Computed properties of LiAgI2O6 (P3)

This crystal was derived from LiIO3 (P63) by replacing 50% of the Li by Ag in an ordered pattern.

VASP relaxed the cell in PBE, with PBE PAW potentials (Li_sv, O, Ag, I), a 520 eV cutoff, Gaussian smearing of 0.02 eV. That geometry also served for the hybrid HSE06@PBE (GPAW). A copy was also relaxed with the machine-learned potential MACE-MPA-0.

Computing times, on virtual CPUs of a shared server
Method | k-points | One run
PBE (VASP) | 5×5×5 | not given
r2SCAN (Quantum ESPRESSO) | 5×5×5 | 3.5 min on 16 CPUs
HSE06@PBE (GPAW) | 3×3×3 | not given
MACE-MPA-0 | n/a | 3.8 s on 1 CPU
One run is the wall time to compute the 10-atom cell from scratch, at fixed geometry with those k-points, plus any analysis of its bands, orbitals and charges, which differs between methods.

A machine-learned potential finds that this structure, once disturbed, distorts and gains at least 11 meV per atom. Spin-orbit coupling is left out of the properties listed below, though the crystal holds I. The formation energy's elemental references include the I2 molecule. In PBE, the conduction edge lies off the points of symmetry and was only roughly located, which at times puts the electron mass 10% or more off.

The crystal is trigonal (P3). Its primitive cell in fractional coordinates:
a, b, c = 5.736, 5.736, 5.932 Å; α, β, γ = 90°, 90°, 120°
Ag 0 0 0.0893
Li 0 0 0.5596
O 0.7544 0.6541 0.3717
O 0.2775 0.3567 0.8173
O 0.0792 0.7225 0.8173
O 0.3459 0.1003 0.3717
O 0.6433 0.9208 0.8173
O 0.8997 0.2456 0.3717
I 0.6667 0.3333 0.5099
I 0.3333 0.6667 0.9552

Property | Method and value
Band gap (eV) | PBE gives 2.11, HSE06@PBE gives 3.59
Formation energy (eV/atom) | PBE gives −0.634, MACE-MPA-0 gives −0.786
Volume per atom (Å³) | PBE gives 16.90, MACE-MPA-0 gives 16.37
Mean static permittivity | PBE gives 8.2
Harmonic-mean electron mass (m_e) | PBE gives 1.187

In PBE the gap is nearly direct; the valence edge is mainly Ag d and O p; the conduction edge is mainly O p and I p.

At 0 K, PBE finds it unstable against strain.